Relaxed structures: In2Ga2Al3Sb7

In In2Ga2Al3Sb7, one Al atom in 6 (site 1 of 2) was replaced by B, Zn or Cd. All runs used one cell of 28 atoms, in which the atoms and the lattice relaxed.

In2Ga2Al3Sb7 (Imm2), relaxed in r2SCAN:
{"group": "Imm2", "cell": {"a": 4.434, "b": 31.06, "c": 6.259}, "sites": [["Al", "2b", 0, 0.5, 0.0036], ["Al", "4d", 0, 0.3544, 0.9998], ["Ga", "4d", 0, 0.2169, 0.9971], ["In", "4d", 0, 0.074, 0.0009], ["Sb", "2a", 0, 0, 0.7405], ["Sb", "4d", 0, 0.1484, 0.7412], ["Sb", "4d", 0, 0.2855, 0.7401], ["Sb", "4d", 0, 0.4274, 0.7739]]}

B substituting for Al (site 1 of 2) in In2Ga2Al3Sb7 (Imm2), 1 in 6, relaxed in r2SCAN:
28
Lattice="4.3873 -0.0006 6.1853 4.388 0.001 -6.1857 -2.193 15.38 -3.0946" pbc="T T T"
In 4.394 2.312 -6.168
Al 4.391 15.2 -6.15
Sb 2.415 10.824 -4.896
Sb 2.182 6.662 -4.668
Sb 2.187 15.326 -4.664
Al 2.192 0.012 -3.054
Al 6.585 4.442 -3.085
Al 2.191 4.519 -3.077
Ga 2.205 8.832 -3.13
In 2.196 12.994 -3.101
Sb -0.001 4.649 -1.566
Sb 4.389 4.562 -1.58
Sb 4.387 8.794 -1.615
Sb 0.002 9.044 -1.531
Sb 4.387 13.17 -1.404
Sb 0.002 12.831 -1.33
B 0.001 10.871 -0.054
In 4.382 2.255 0.017
Ga 4.387 6.688 -0.006
Ga 0 6.816 -0.003
Al 4.389 10.916 -0.026
Sb 1.976 10.816 1.294
Sb 2.205 6.618 1.522
Sb 2.202 15.355 1.531
Sb 2.195 2.128 1.739
Sb 6.579 2.257 1.719
Ga 2.182 8.808 3.056
In 2.192 13.004 3.083

B substituting for Al (site 1 of 2) in In2Ga2Al3Sb7 (Imm2), 1 in 6, relaxed in PBEsol:
28
Lattice="4.3705 -0.0002 6.1486 4.3716 0.0007 -6.1494 -2.1844 15.3137 -3.0755" pbc="T T T"
In 4.379 2.307 -6.133
Ga 4.372 6.801 -6.148
Al 4.375 15.116 -6.117
Sb 2.419 10.776 -4.878
Sb 2.174 6.64 -4.639
Sb 2.18 15.255 -4.633
Al 2.182 4.503 -3.056
Ga 2.195 8.802 -3.107
In 2.189 12.928 -3.085
Al 2.183 0.015 -3.035
Sb 4.373 4.545 -1.567
Sb -0.002 4.639 -1.552
Sb 4.37 8.759 -1.606
Sb 0.002 9.017 -1.522
Sb 4.37 13.116 -1.398
Sb 0.002 12.756 -1.325
B 0.002 10.821 -0.051
In 4.364 2.245 0.015
Ga 4.37 6.664 -0.002
Al 4.373 10.871 -0.019
Sb 1.957 10.767 1.275
Sb 2.196 6.591 1.516
Sb 2.192 15.288 1.528
Sb 2.187 2.107 1.73
Sb 6.554 2.252 1.706
Ga 2.177 8.774 3.041
Al 2.19 4.415 3.081
In 2.184 12.939 3.062

B substituting for Al (site 1 of 2) in In2Ga2Al3Sb7 (Imm2), 1 in 6, relaxed in HSE06:
28
Lattice="4.3782 -0.0006 6.1859 4.3786 0.001 -6.1861 -2.1885 15.3654 -3.095" pbc="T T T"
In 4.385 2.306 -6.17
Al 4.381 15.182 -6.155
Sb 2.416 10.82 -4.899
Sb 2.177 6.655 -4.661
Sb 2.182 15.309 -4.664
Al 2.187 0.011 -3.057
Al 2.186 4.51 -3.079
Ga 2.201 8.83 -3.129
In 2.193 12.982 -3.103
Sb -0.002 4.639 -1.565
Sb 4.38 4.551 -1.579
Sb 4.378 8.79 -1.608
Sb 0.001 9.046 -1.522
Sb 4.378 13.157 -1.407
Sb 0.002 12.814 -1.332
B 0.001 10.867 -0.056
In 4.373 2.248 0.015
Ga 4.378 6.678 -0.006
Ga 0 6.81 -0.004
Al 4.38 10.91 -0.024
Sb 1.966 10.813 1.291
Sb 2.2 6.611 1.529
Sb 2.197 15.339 1.532
Sb 2.191 2.123 1.736
Sb 6.565 2.253 1.716
Al 2.193 4.432 3.099
Ga 2.178 8.805 3.056
In 2.187 12.993 3.081

Zn substituting for Al (site 1 of 2) in In2Ga2Al3Sb7 (Imm2), 1 in 6, relaxed in r2SCAN:
28
Lattice="4.4316 0.0007 6.2527 4.403 0.0004 -6.2325 -2.2139 15.5566 -3.1261" pbc="T T T"
Al -0.009 15.536 -6.229
Sb 2.2 6.688 -4.737
Sb 2.221 10.935 -4.737
Sb 2.203 15.54 -4.73
Al 2.206 4.534 -3.135
Ga 2.181 8.83 -3.132
In 2.176 13.224 -3.109
Sb -0.006 4.615 -1.612
Sb 4.412 4.628 -1.601
Sb -0.009 8.924 -1.583
Sb 4.412 8.9 -1.615
Sb -0.008 13.268 -1.362
Sb 4.412 13.281 -1.404
In 0.003 2.289 -0.021
In 4.421 2.298 -0.01
Ga 0.006 6.77 -0.047
Ga 4.421 6.772 -0.014
Zn 0.011 11.026 0.012
Al 0.009 15.548 -0.012
Al 4.418 11.024 0.051
Sb 2.204 6.695 1.505
Sb 2.179 10.936 1.508
Sb 2.205 15.535 1.511
Sb 6.626 2.25 1.728
Sb 2.207 2.269 1.715
Al 2.221 4.547 3.108
Ga 2.25 8.833 3.112
In 2.254 13.222 3.135

Zn substituting for Al (site 1 of 2) in In2Ga2Al3Sb7 (Imm2), 1 in 6, relaxed in PBEsol:
28
Lattice="4.4133 0.0002 6.2226 4.3831 0.0014 -6.2011 -2.2037 15.4887 -3.1128" pbc="T T T"
Zn 4.394 10.978 -6.188
Al -0.008 15.467 -6.202
Sb 2.191 6.662 -4.714
Sb 2.221 10.886 -4.718
Sb 2.195 15.47 -4.706
Al 2.196 4.516 -3.119
Ga 2.17 8.791 -3.112
In 2.164 13.164 -3.097
Sb -0.006 4.597 -1.601
Sb 4.393 4.612 -1.589
Sb -0.008 8.894 -1.572
Sb 4.393 8.865 -1.61
Sb -0.008 13.197 -1.355
Sb 4.392 13.22 -1.404
In 0.002 2.28 -0.024
In 4.402 2.29 -0.013
Ga 0.006 6.746 -0.045
Ga 4.402 6.75 -0.01
Al 0.009 15.477 -0.018
Al 4.4 10.977 0.055
Sb 2.195 6.668 1.496
Sb 2.162 10.886 1.497
Sb 2.196 15.464 1.505
Sb 6.597 2.239 1.717
Sb 2.198 2.258 1.702
Al 2.212 4.527 3.093
Ga 2.243 8.793 3.101
In 2.248 13.161 3.116

Zn substituting for Al (site 1 of 2) in In2Ga2Al3Sb7 (Imm2), 1 in 6, relaxed in HSE06:
28
Lattice="4.4146 0 6.2494 4.415 0.0006 -6.2496 -2.2063 15.5519 -3.1254" pbc="T T T"
Zn 4.415 11.028 -6.243
Al 0.002 15.536 -6.238
Sb 2.212 6.678 -4.744
Sb 2.226 10.937 -4.735
Sb 2.215 15.541 -4.745
Al 2.208 4.527 -3.143
Ga 2.18 8.822 -3.136
In 2.177 13.231 -3.123
Sb 0.001 4.601 -1.617
Sb 4.415 4.619 -1.616
Sb 0 8.906 -1.583
Sb 4.415 8.896 -1.622
Sb 0.001 13.281 -1.371
Sb 4.416 13.28 -1.418
In 0 2.285 -0.018
In 4.416 2.297 -0.018
Ga 0 6.753 -0.043
Ga 4.415 6.762 -0.021
Al 4.415 11.024 0.036
Sb 2.202 6.687 1.504
Sb 2.19 10.939 1.513
Sb 2.203 15.534 1.502
Sb 6.623 2.248 1.706
Sb 2.207 2.272 1.703
Al 2.207 0.004 3.112
Al 2.208 4.541 3.108
Ga 2.236 8.826 3.114
In 2.24 13.229 3.127

Cd substituting for Al (site 1 of 2) in In2Ga2Al3Sb7 (Imm2), 1 in 6, relaxed in r2SCAN:
28
Lattice="4.454 -0.0001 6.2743 4.4293 0.0008 -6.2567 -2.2258 15.641 -3.1383" pbc="T T T"
Al -0.007 15.622 -6.253
Sb 2.217 6.697 -4.765
Sb 2.142 10.99 -4.668
Al 2.219 4.543 -3.149
Ga 2.2 8.83 -3.139
In 2.201 13.335 -3.12
Sb 4.447 0.004 -1.624
Sb -0.006 4.594 -1.631
Sb 4.437 4.651 -1.615
Sb -0.009 8.843 -1.624
Sb 4.439 8.935 -1.616
Sb 4.438 13.35 -1.404
Sb -0.008 13.498 -1.421
In -0.001 2.281 -0.02
In 4.448 2.318 -0.012
Ga 0.005 6.732 -0.049
Ga 4.444 6.796 -0.016
Cd 0.007 11.111 0.002
Al 4.441 11.077 0.048
Sb 2.212 6.724 1.495
Sb 2.212 15.626 1.496
Sb 2.281 10.993 1.597
Sb 2.218 2.332 1.701
Sb 6.664 2.252 1.724
Al 2.233 0.082 3.124
Al 2.23 4.592 3.119
Ga 2.255 8.842 3.128
In 2.253 13.33 3.146

Cd substituting for Al (site 1 of 2) in In2Ga2Al3Sb7 (Imm2), 1 in 6, relaxed in PBEsol:
28
Lattice="4.4344 -0.001 6.2422 4.4105 0.0018 -6.2252 -2.2158 15.5685 -3.1246" pbc="T T T"
Al -0.006 15.548 -6.226
Sb 2.209 6.669 -4.743
Sb 2.144 10.937 -4.65
Al 2.21 4.523 -3.134
Ga 2.189 8.788 -3.12
In 2.188 13.27 -3.107
Sb 4.429 0.001 -1.614
Sb -0.005 4.574 -1.62
Sb 4.418 4.633 -1.604
Sb -0.007 8.813 -1.612
Sb 4.42 8.896 -1.612
Sb 4.419 13.285 -1.405
Sb -0.008 13.421 -1.412
In -0.002 2.269 -0.024
In 4.429 2.308 -0.016
Ga 0.004 6.706 -0.047
Ga 4.426 6.77 -0.013
Al 4.422 11.026 0.048
Cd 0.005 11.058 0.004
Sb 2.203 6.696 1.485
Sb 2.202 15.549 1.488
Sb 2.262 10.94 1.582
Sb 6.634 2.241 1.711
Sb 2.209 2.322 1.686
Al 2.222 0.08 3.105
Al 2.22 4.572 3.104
Ga 2.245 8.8 3.115
In 2.245 13.264 3.127

Cd substituting for Al (site 1 of 2) in In2Ga2Al3Sb7 (Imm2), 1 in 6, relaxed in HSE06:
28
Lattice="4.4177 -0.0008 6.2879 4.4188 0.0007 -6.2885 -2.2091 15.6482 -3.1459" pbc="T T T"
Al 0.002 15.641 -6.28
Sb 2.217 6.689 -4.783
Sb 2.132 11.002 -4.668
Al 2.209 4.538 -3.166
Ga 2.182 8.823 -3.155
In 2.184 13.36 -3.146
Sb 4.429 0.015 -1.64
Sb 0 4.586 -1.635
Sb 4.419 4.645 -1.631
Sb -0.001 8.837 -1.619
Sb 4.419 8.931 -1.628
Sb 4.42 13.369 -1.422
Sb -0.001 13.507 -1.418
In -0.003 2.282 -0.02
In 4.421 2.321 -0.021
Ga -0.002 6.722 -0.046
Ga 4.418 6.788 -0.025
Cd -0.002 11.115 -0.007
Al 4.419 11.087 0.007
Sb 2.2 6.717 1.501
Sb 2.199 15.64 1.495
Sb 2.285 11.005 1.616
Sb 2.208 2.333 1.699
Sb 6.629 2.254 1.711
Al 2.208 0.089 3.129
Al 2.209 4.586 3.125
Ga 2.236 8.837 3.133
In 2.234 13.351 3.142
